Relaxed structures: MoB2

Superlattices of MoB2 and NbB2 were built with (0001) interfaces. Each has n planes of Mo and then n of Nb, and n was varied. Each stands free: its atoms and lattice relaxed, so the two kinds of layer share one in-plane lattice. The two pure crystals are given unstrained, in the same structure.

MoB2 (P6/mmm), relaxed in r2SCAN (VASP):
{"group": "P6/mmm", "cell": {"a": 3.019, "c": 3.329}, "sites": [["B", "2d", "1/3", "2/3", 0.5], ["Mo", "1a", 0, 0, 0]]}

NbMoB4 (P6/mmm), 1 + 1 superlattice, relaxed in r2SCAN (VASP):
{"group": "P6/mmm", "cell": {"a": 3.085, "c": 6.535}, "sites": [["B", "4h", "1/3", "2/3", 0.2523], ["Mo", "1b", 0, 0, 0.5], ["Nb", "1a", 0, 0, 0]]}

NbMoB4 (P6/mmm), 1 + 1 superlattice, relaxed in PBEsol (GPAW):
{"group": "P6/mmm", "cell": {"a": 3.076, "c": 6.47}, "sites": [["B", "4h", "1/3", "2/3", 0.2523], ["Mo", "1b", 0, 0, 0.5], ["Nb", "1a", 0, 0, 0]]}

NbMoB4 (P6/mmm), 2 + 2 superlattice, relaxed in r2SCAN (VASP):
{"group": "P6/mmm", "cell": {"a": 3.072, "c": 13.193}, "sites": [["B", "2c", "1/3", "2/3", 0], ["B", "2d", "1/3", "2/3", 0.5], ["B", "4h", "1/3", "2/3", 0.2524], ["Mo", "2e", 0, 0, 0.3769], ["Nb", "2e", 0, 0, 0.1264]]}

NbMoB4 (P6/mmm), 2 + 2 superlattice, relaxed in PBEsol (GPAW):
{"group": "P6/mmm", "cell": {"a": 3.065, "c": 13.043}, "sites": [["B", "2c", "1/3", "2/3", 0], ["B", "2d", "1/3", "2/3", 0.5], ["B", "4h", "1/3", "2/3", 0.2523], ["Mo", "2e", 0, 0, 0.3767], ["Nb", "2e", 0, 0, 0.1265]]}
